Relaxed structures: FePd3

In FePd3, one Pd atom in 24 was replaced by Pb or Bi. All runs used one cell of 32 atoms, in which the atoms and the lattice relaxed.

Pb substituting for Pd in FePd3 (Pm-3m), 1 in 24, spin-polarized, relaxed in PBEsol:
{"group": "P4/mmm", "cell": {"a": 7.737, "c": 7.626}, "sites": [["Fe", "4j", 0.2632, 0.2632, 0], ["Fe", "4k", 0.2499, 0.2499, 0.5], ["Pb", "1a", 0, 0, 0], ["Pd", "1b", 0, 0, 0.5], ["Pd", "1c", 0.5, 0.5, 0], ["Pd", "1d", 0.5, 0.5, 0.5], ["Pd", "2e", 0, 0.5, 0.5], ["Pd", "2f", 0, 0.5, 0], ["Pd", "8s", 0, 0.2535, 0.2518], ["Pd", "8t", 0.2501, 0.5, 0.2518]]}

Pb substituting for Pd in FePd3 (Pm-3m), 1 in 24, spin-polarized, relaxed in r2SCAN:
{"group": "P4/mmm", "cell": {"a": 7.816, "c": 7.687}, "sites": [["Fe", "4j", 0.2649, 0.2649, 0], ["Fe", "4k", 0.2497, 0.2497, 0.5], ["Pb", "1a", 0, 0, 0], ["Pd", "1b", 0, 0, 0.5], ["Pd", "1c", 0.5, 0.5, 0], ["Pd", "1d", 0.5, 0.5, 0.5], ["Pd", "2e", 0, 0.5, 0.5], ["Pd", "2f", 0, 0.5, 0], ["Pd", "8s", 0, 0.2531, 0.2516], ["Pd", "8t", 0.2502, 0.5, 0.2524]]}

Bi substituting for Pd in FePd3 (Pm-3m), 1 in 24, spin-polarized, relaxed in PBEsol:
{"group": "P4/mmm", "cell": {"a": 7.742, "c": 7.636}, "sites": [["Bi", "1a", 0, 0, 0], ["Fe", "4j", 0.2647, 0.2647, 0], ["Fe", "4k", 0.2503, 0.2503, 0.5], ["Pd", "1b", 0, 0, 0.5], ["Pd", "1c", 0.5, 0.5, 0], ["Pd", "1d", 0.5, 0.5, 0.5], ["Pd", "2e", 0, 0.5, 0.5], ["Pd", "2f", 0, 0.5, 0], ["Pd", "8s", 0, 0.254, 0.2524], ["Pd", "8t", 0.2503, 0.5, 0.252]]}

Bi substituting for Pd in FePd3 (Pm-3m), 1 in 24, spin-polarized, relaxed in r2SCAN:
{"group": "P4/mmm", "cell": {"a": 7.818, "c": 7.705}, "sites": [["Bi", "1a", 0, 0, 0], ["Fe", "4j", 0.267, 0.267, 0], ["Fe", "4k", 0.2502, 0.2502, 0.5], ["Pd", "1b", 0, 0, 0.5], ["Pd", "1c", 0.5, 0.5, 0], ["Pd", "1d", 0.5, 0.5, 0.5], ["Pd", "2e", 0, 0.5, 0.5], ["Pd", "2f", 0, 0.5, 0], ["Pd", "8s", 0, 0.2535, 0.2525], ["Pd", "8t", 0.2503, 0.5, 0.2533]]}
